Relaxed structures: Hf3ZrTi2N6

In Hf3ZrTi2N6, one N atom in 12 (site 6 of 6) was replaced by C or S. All runs used one cell of 24 atoms, in which the atoms and the lattice relaxed.

Hf3ZrTi2N6 (Pm), relaxed in PBE (VASP):
{"group": "Pm", "cell": {"a": 5.466, "b": 3.161, "c": 7.729, "beta": 90.17}, "sites": [["Hf", "1a", 0.3385, 0, 0.3294], ["Hf", "1a", 0.9942, 0, 0.9987], ["Hf", "1b", 0.1705, 0.5, 0.6695], ["N", "1a", 0.0036, 0, 0.5069], ["N", "1a", 0.3381, 0, 0.8361], ["N", "1a", 0.6594, 0, 0.1574], ["N", "1b", 0.1725, 0.5, 0.1618], ["N", "1b", 0.4971, 0.5, 0.5062], ["N", "1b", 0.8284, 0.5, 0.8313], ["Ti", "1a", 0.6644, 0, 0.6722], ["Ti", "1b", 0.5051, 0.5, 0.9933], ["Zr", "1b", 0.8282, 0.5, 0.3371]]}

C substituting for N (site 6 of 6) in Hf3ZrTi2N6 (Pm), 1 in 12, relaxed in PBE (VASP):
24
Lattice="0 -6.336 0 5.4823 -3.168 -0.0089 -0.0126 3.168 7.7332" pbc="T T T"
Hf 0.038 -6.328 0.015
Hf 0.038 -3.176 0.015
Ti 2.712 -1.584 0.033
Ti 2.699 -4.752 0.057
N 3.621 -6.332 1.264
C 0.96 -4.752 1.31
N 3.621 -3.172 1.264
N 0.943 -1.584 1.306
Hf 4.557 -7.92 2.542
Ti 1.826 -6.304 2.524
Hf 4.549 -4.752 2.548
Ti 1.826 -3.2 2.524
N 5.452 -6.331 3.813
N 2.76 -4.752 3.82
N 5.452 -3.173 3.813
N 2.748 -1.584 3.834
Zr 0.933 -4.752 5.119
Zr 0.93 -1.584 5.135
Hf 3.618 -3.172 5.178
Hf 3.618 0.004 5.178
N 4.521 -4.752 6.468
N 1.86 -3.172 6.505
N 4.519 -1.584 6.454
N 1.86 0.004 6.505

S substituting for N (site 6 of 6) in Hf3ZrTi2N6 (Pm), 1 in 12, relaxed in PBE (VASP):
24
Lattice="0 -6.4121 0 5.5412 -3.206 -0.0009 -0.0013 3.206 7.8345" pbc="T T T"
Ti 2.742 -1.603 0.08
N 3.67 -6.43 1.283
N 3.67 -3.188 1.283
N 0.906 -1.603 1.292
S 1.083 -4.809 1.408
Hf 4.558 -4.809 2.582
Ti 1.888 -2.945 2.65
Ti 1.888 -0.261 2.65
Hf 4.467 -1.603 2.657
N 5.503 -6.393 3.856
N 2.796 -4.809 3.906
N 5.503 -3.225 3.856
N 2.805 -1.603 3.999
Zr 0.941 -4.809 5.183
Zr 0.944 -1.603 5.195
Hf 3.666 -3.21 5.26
Hf 3.666 0.004 5.26
N 4.618 -1.603 6.48
N 4.576 -4.809 6.553
N 1.878 -3.218 6.579
N 1.878 0.012 6.579
Ti 2.903 -1.603 7.701
Hf 5.507 -3.13 7.771
Hf 5.507 -0.076 7.771
